Relaxed structures: GaN

Biaxial strain was applied to GaN in the (110) plane. Positive strain is tensile. The atoms and the rest of the lattice relaxed, so that the only stress is the imposed one.

GaN (F-43m), -1% biaxial strain in the (110) plane, relaxed in r2SCAN (VASP):
{"group": "Imm2", "cell": {"a": 3.155, "b": 3.204, "c": 4.461}, "sites": [["Ga", "2a", 0, 0, 0.9988], ["N", "2b", 0, 0.5, 0.7512]]}

GaN (F-43m), -1% biaxial strain in the (110) plane, relaxed in PBEsol (Quantum ESPRESSO):
{"group": "Imm2", "cell": {"a": 3.149, "b": 3.2, "c": 4.454}, "sites": [["Ga", "2a", 0, 0, 0.9987], ["N", "2b", 0, 0.5, 0.7513]]}

GaN (F-43m), -1% biaxial strain in the (110) plane, relaxed in PBEsol+D3(BJ) (GPAW):
{"group": "Imm2", "cell": {"a": 3.176, "b": 3.23, "c": 4.491}, "sites": [["Ga", "2a", 0, 0, 0.9984], ["N", "2b", 0, 0.5, 0.7516]]}

GaN (F-43m), -1% biaxial strain in the (110) plane, relaxed in rMS-RPBEl (VASP):
{"group": "Imm2", "cell": {"a": 3.16, "b": 3.213, "c": 4.47}, "sites": [["Ga", "2a", 0, 0, 0.9988], ["N", "2b", 0, 0.5, 0.7512]]}

GaN (F-43m), -1% biaxial strain in the (110) plane, relaxed in r2SCAN+D3(BJ) (VASP):
{"group": "Imm2", "cell": {"a": 3.145, "b": 3.196, "c": 4.448}, "sites": [["Ga", "2a", 0, 0, 0.9986], ["N", "2b", 0, 0.5, 0.7514]]}

GaN (F-43m), -2% biaxial strain in the (110) plane, relaxed in r2SCAN (VASP):
{"group": "Imm2", "cell": {"a": 3.123, "b": 3.224, "c": 4.416}, "sites": [["Ga", "2a", 0, 0, 0.9974], ["N", "2b", 0, 0.5, 0.7526]]}

GaN (F-43m), -2% biaxial strain in the (110) plane, relaxed in PBEsol (Quantum ESPRESSO):
{"group": "Imm2", "cell": {"a": 3.118, "b": 3.221, "c": 4.409}, "sites": [["Ga", "2a", 0, 0, 0.9972], ["N", "2b", 0, 0.5, 0.7528]]}

GaN (F-43m), -2% biaxial strain in the (110) plane, relaxed in PBEsol+D3(BJ) (GPAW):
{"group": "Imm2", "cell": {"a": 3.143, "b": 3.255, "c": 4.446}, "sites": [["Ga", "2a", 0, 0, 0.9967], ["N", "2b", 0, 0.5, 0.7533]]}

GaN (F-43m), -2% biaxial strain in the (110) plane, relaxed in rMS-RPBEl (VASP):
{"group": "Imm2", "cell": {"a": 3.129, "b": 3.231, "c": 4.424}, "sites": [["Ga", "2a", 0, 0, 0.9979], ["N", "2b", 0, 0.5, 0.7521]]}

GaN (F-43m), -2% biaxial strain in the (110) plane, relaxed in r2SCAN+D3(BJ) (VASP):
{"group": "Imm2", "cell": {"a": 3.114, "b": 3.217, "c": 4.403}, "sites": [["Ga", "2a", 0, 0, 0.9971], ["N", "2b", 0, 0.5, 0.7529]]}

GaN (F-43m), -3% biaxial strain in the (110) plane, relaxed in r2SCAN (VASP):
{"group": "Imm2", "cell": {"a": 3.091, "b": 3.247, "c": 4.371}, "sites": [["Ga", "2a", 0, 0, 0.9957], ["N", "2b", 0, 0.5, 0.7543]]}

GaN (F-43m), -3% biaxial strain in the (110) plane, relaxed in PBEsol (Quantum ESPRESSO):
{"group": "Imm2", "cell": {"a": 3.086, "b": 3.243, "c": 4.364}, "sites": [["Ga", "2a", 0, 0, 0.9956], ["N", "2b", 0, 0.5, 0.7544]]}

GaN (F-43m), -3% biaxial strain in the (110) plane, relaxed in PBEsol+D3(BJ) (GPAW):
{"group": "Imm2", "cell": {"a": 3.111, "b": 3.281, "c": 4.4}, "sites": [["Ga", "2a", 0, 0, 0.9947], ["N", "2b", 0, 0.5, 0.7553]]}

GaN (F-43m), -3% biaxial strain in the (110) plane, relaxed in rMS-RPBEl (VASP):
{"group": "Imm2", "cell": {"a": 3.097, "b": 3.253, "c": 4.379}, "sites": [["Ga", "2a", 0, 0, 0.996], ["N", "2b", 0, 0.5, 0.754]]}

GaN (F-43m), -3% biaxial strain in the (110) plane, relaxed in r2SCAN+D3(BJ) (VASP):
{"group": "Imm2", "cell": {"a": 3.082, "b": 3.238, "c": 4.358}, "sites": [["Ga", "2a", 0, 0, 0.9955], ["N", "2b", 0, 0.5, 0.7545]]}

GaN (F-43m), -3% biaxial strain in the (110) plane, other dimensions held, relaxed in r2SCAN (VASP):
{"group": "Imm2", "cell": {"a": 3.091, "b": 3.186, "c": 4.371}, "sites": [["Ga", "2a", 0, 0, 0.9971], ["N", "2b", 0, 0.5, 0.7529]]}

GaN (F-43m), -3% biaxial strain in the (110) plane, other dimensions held, relaxed in PBEsol (Quantum ESPRESSO):
{"group": "Imm2", "cell": {"a": 3.086, "b": 3.181, "c": 4.364}, "sites": [["Ga", "2a", 0, 0, 0.9971], ["N", "2b", 0, 0.5, 0.7529]]}

GaN (F-43m), -3% biaxial strain in the (110) plane, other dimensions held, relaxed in PBEsol+D3(BJ) (GPAW):
{"group": "Imm2", "cell": {"a": 3.111, "b": 3.208, "c": 4.4}, "sites": [["Ga", "2a", 0, 0, 0.9968], ["N", "2b", 0, 0.5, 0.7532]]}

GaN (F-43m), -3% biaxial strain in the (110) plane, other dimensions held, relaxed in rMS-RPBEl (VASP):
{"group": "Imm2", "cell": {"a": 3.097, "b": 3.192, "c": 4.379}, "sites": [["Ga", "2a", 0, 0, 0.9976], ["N", "2b", 0, 0.5, 0.7524]]}

GaN (F-43m), -3% biaxial strain in the (110) plane, other dimensions held, relaxed in r2SCAN+D3(BJ) (VASP):
{"group": "Imm2", "cell": {"a": 3.082, "b": 3.177, "c": 4.358}, "sites": [["Ga", "2a", 0, 0, 0.9971], ["N", "2b", 0, 0.5, 0.7529]]}
